Monoclinic Mg9ZnCd2O12 from first principles

Mg9ZnCd2O12 was modelled from Mg3ZnO4 (P21/m; itself made from MgO by substitution) by relaxing it anew from a structure of space group R-3m, then replacing 66.7% of the Zn by Cd in an ordered pattern.

We optimised the atoms and lattice with plane-wave PBE in VASP, keeping the symmetry. We then ran the hybrid PBE0@PBE (GPAW) on the result. For comparison we relaxed it with the machine-learned potential MACE-MPA-0.

Computing times, on virtual CPUs of a shared server
Method | k-points | One run
PBE (VASP) | 5×5×2 | not given
LAK (VASP) | 5×5×2 | not given
PBE0@PBE (GPAW) | 3×3×1 | 4 min on 6 CPUs
MACE-MPA-0 | n/a | under 1 s on 1 CPU
One run is the wall time to compute the 24-atom cell from scratch, at fixed geometry with those k-points, plus any analysis of its bands, orbitals and charges, which differs between methods.

{"space_group": "C2/m (No. 12)", "abc_angstrom": [5.32, 9.214, 10.276], "angles": [90, 99.93, 90], "sites": [["O", "4i", 0.1281, 0, 0.3822], ["O", "8j", 0.126, 0.333, 0.3786], ["O", "4i", 0.3673, 0, 0.1435], ["O", "8j", 0.3882, 0.3405, 0.1434], ["Mg", "4i", 0.2455, 0, 0.7407], ["Mg", "8j", 0.2524, 0.1659, 0.2593], ["Mg", "4h", 0, 0.1663, 0.5], ["Mg", "2d", 0, 0.5, 0.5], ["Cd", "4g", 0, 0.3333, 0], ["Zn", "2a", 0, 0, 0]]}

Property | Method and value
Band gap (eV) | PBE gives 2.45, PBE0@PBE gives 4.73
Formation energy (eV/atom) | PBE gives −2.286, MACE-MPA-0 gives −2.403
Volume per atom (Å³) | PBE gives 10.34, MACE-MPA-0 gives 10.35
Bulk modulus (GPa) | MACE-MPA-0 gives 146
Harmonic-mean electron mass (m_e) | PBE gives 0.327

In PBE the gap is nearly direct in this ordered cell; the valence edge is mainly O p.

At 0 K, MACE-MPA-0 finds no imaginary vibration at the zone centre. Its PBE energy of mixing from Mg3ZnO4 and Mg3CdO4 in the R-3m structure is +11 meV/atom.